Relaxed structures: CoPtNi

Biaxial strain was applied to CoPtNi in the (11-20) plane. Positive strain is tensile. The atoms and the rest of the lattice relaxed, so that the only stress is the imposed one.

CoPtNi (P3m1), -1.5% biaxial strain in the (11-20) plane, spin-polarized, relaxed in PBEsol (VASP):
{"group": "Cm", "cell": {"a": 4.474, "b": 2.652, "c": 6.1, "beta": 90.0}, "sites": [["Co", "2a", 0.1658, 0.5, 0.681], ["Ni", "2a", 0.0014, 0, 0.9845], ["Pt", "2a", 0.3327, 0, 0.3346]]}

CoPtNi (P3m1), +1.5% biaxial strain in the (11-20) plane, spin-polarized, relaxed in PBEsol (VASP):
{"group": "Cm", "cell": {"a": 4.61, "b": 2.598, "c": 6.286, "beta": 90.0}, "sites": [["Co", "2a", 0.3326, 0, 0.3194], ["Ni", "2a", 0.0016, 0, 0.0156], ["Pt", "2a", 0.1659, 0.5, 0.665]]}

CoPtNi (P3m1), +3% biaxial strain in the (11-20) plane, spin-polarized, relaxed in PBEsol (VASP):
{"group": "Cm", "cell": {"a": 4.678, "b": 2.577, "c": 6.379, "beta": 90.0}, "sites": [["Co", "2a", 0.3318, 0, 0.3194], ["Ni", "2a", 0.0034, 0, 0.0159], ["Pt", "2a", 0.1648, 0.5, 0.6647]]}

CoPtNi (P3m1), +3% biaxial strain in the (11-20) plane, other dimensions held, spin-polarized, relaxed in PBEsol (VASP):
{"group": "Cm", "cell": {"a": 4.678, "b": 2.622, "c": 6.379, "beta": 90.0}, "sites": [["Co", "2a", 0.3326, 0, 0.3195], ["Ni", "2a", 0.0018, 0, 0.0158], ["Pt", "2a", 0.1656, 0.5, 0.6646]]}
